Crystal record: CaNbVO6 (P-1)

CaNbVO6 was derived from CaV2O6 (C2/m) by replacing 50% of the V by Nb in an ordered pattern, then rearranging the Nb and V atoms into a pattern of space group P-1.

How was it computed?
VASP relaxed the cell in r2SCAN, with PBE PAW potentials (O, Ca_sv, V_sv, Nb_sv), a 520 eV cutoff, Gaussian smearing of 0.02 eV. That geometry also served for the hybrid HSE06 (Quantum ESPRESSO).

Computing times, on virtual CPUs of a shared Intel Xeon server
Method | k-points | One run
r2SCAN (VASP) | 4×3×3 | not given
HLE17 (VASP) | 4×3×3 | not given
Hartree-Fock (VASP) | 2×2×2 | not given
HSE06 (Quantum ESPRESSO) | 2×2×2 | 13 min on 16 CPUs
One run is the wall time to compute the 18-atom cell from scratch, at fixed geometry with those k-points, plus any analysis of its bands, orbitals and charges, which differs between methods.

Optical values are for the mean permittivity over polarisations, from direct transitions, broadened by 0.1 eV or more, and lack excitons, local fields and phonons. They have a k-mesh of their own (6×4×4), which can leave them a few per cent off. For HSE06 they come from the transitions of r2SCAN, all moved by the difference between the direct gaps, which can jump by a few tenths of an eV where that gap changes its k-point or its bands. The onset of absorption is not the band gap. In tests on known crystals, it was typically 23% too low in PBEsol and 8% too low in r2SCAN, but 9% too high with the hybrid HSE06.

Where are the atoms?
The crystal is triclinic (P-1). Its primitive cell in POSCAR format:
CaNbVO6
1.0
-1.8493 4.8326 -0.0021
1.8535 1.833 -6.5328
-5.5589 -4.8368 0.0026
O Ca Nb V
12 2 2 2
Direct
0.6671 0.6902 0.3319
0.2097 0.6928 0.8342
0.3377 0.3173 0.669
0.795 0.3148 0.1668
0.2386 0.4354 0.0745
0.7395 0.4409 0.557
0.7661 0.5722 0.9264
0.2652 0.5667 0.444
0.0619 0.8869 0.274
0.5704 0.8626 0.764
0.9428 0.1207 0.7269
0.4343 0.145 0.237
0.0024 0.0038 0.0005
0.5024 0.0038 0.5005
0.9533 0.6349 0.2283
0.0514 0.3727 0.7726
0.4615 0.6329 0.7215
0.5433 0.3747 0.2794

What is known of its stability?
At 0 K, the machine-learned potential MACE-MPA-0 finds no imaginary vibration in a supercell of 36 atoms. In r2SCAN another ordering, of space group P-1, lies 3 meV/atom lower.

What does the calculation predict?
Property | r2SCAN | HSE06
Band gap (eV) | 3.04 | 4.18
Formation energy (eV/atom) | −2.996 | n/a
Volume per atom (Å³) | 12.99 | n/a
Onset of strong absorption (10 per μm), in eV | 3.33 | 4.45

In r2SCAN the gap is nearly direct in this ordered cell; the valence edge is mainly O p; the conduction edge is mainly V d. Hartree-Fock typically makes a semiconductor's gap 5.9 eV too wide. Hartree-Fock in the program VASP disagrees on the band gap, giving 12.83 eV. mBJ in the program VASP has no result, as it failed a test of convergence.